Relaxed structures: LiNbO2

The Li and Nb atoms of LiNbO2 were arranged in different patterns on the sites that they share. All patterns used one cell of 16 atoms with 8 of these sites, and the atoms and the lattice relaxed.

LiNbO2 (P3m1), unstable to distortion according to a learned potential, relaxed in PBE (VASP):
{"group": "P3m1", "cell": {"a": 2.918, "c": 22.158}, "sites": [["Li", "1a", 0, 0, 0.2491], ["Li", "1a", 0, 0, 0.4869], ["Li", "1a", 0, 0, 0.9924], ["Li", "1b", "1/3", "2/3", 0.9079], ["Nb", "1a", 0, 0, 0.7536], ["Nb", "1b", "1/3", "2/3", 0.3711], ["Nb", "1c", "2/3", "1/3", 0.1333], ["Nb", "1c", "2/3", "1/3", 0.6092], ["O", "1b", "1/3", "2/3", 0.0779], ["O", "1b", "1/3", "2/3", 0.1939], ["O", "1b", "1/3", "2/3", 0.5497], ["O", "1b", "1/3", "2/3", 0.6704], ["O", "1c", "2/3", "1/3", 0.3119], ["O", "1c", "2/3", "1/3", 0.4319], ["O", "1c", "2/3", "1/3", 0.8111], ["O", "1c", "2/3", "1/3", 0.9496]]}

LiNbO2 (P-3m1), unstable to distortion according to a learned potential, relaxed in PBE (VASP):
{"group": "P-3m1", "cell": {"a": 2.947, "c": 23.443}, "sites": [["Li", "2c", 0, 0, 0.2278], ["Li", "2d", "1/3", "2/3", 0.1549], ["Nb", "1a", 0, 0, 0], ["Nb", "1b", 0, 0, 0.5], ["Nb", "2d", "1/3", "2/3", 0.6303], ["O", "2d", "1/3", "2/3", 0.3178], ["O", "2d", "1/3", "2/3", 0.4312], ["O", "2d", "1/3", "2/3", 0.8095], ["O", "2d", "1/3", "2/3", 0.9487]]}

LiNbO2 (P-6m2), unstable to distortion according to a learned potential, relaxed in PBE (VASP):
{"group": "P-6m2", "cell": {"a": 2.898, "c": 22.711}, "sites": [["Li", "1e", "2/3", "1/3", 0], ["Li", "1f", "2/3", "1/3", 0.5], ["Li", "2g", 0, 0, 0.0954], ["Nb", "2g", 0, 0, 0.3787], ["Nb", "2h", "1/3", "2/3", 0.2411], ["O", "2h", "1/3", "2/3", 0.0587], ["O", "2h", "1/3", "2/3", 0.4394], ["O", "2i", "2/3", "1/3", 0.1868], ["O", "2i", "2/3", "1/3", 0.3039]]}
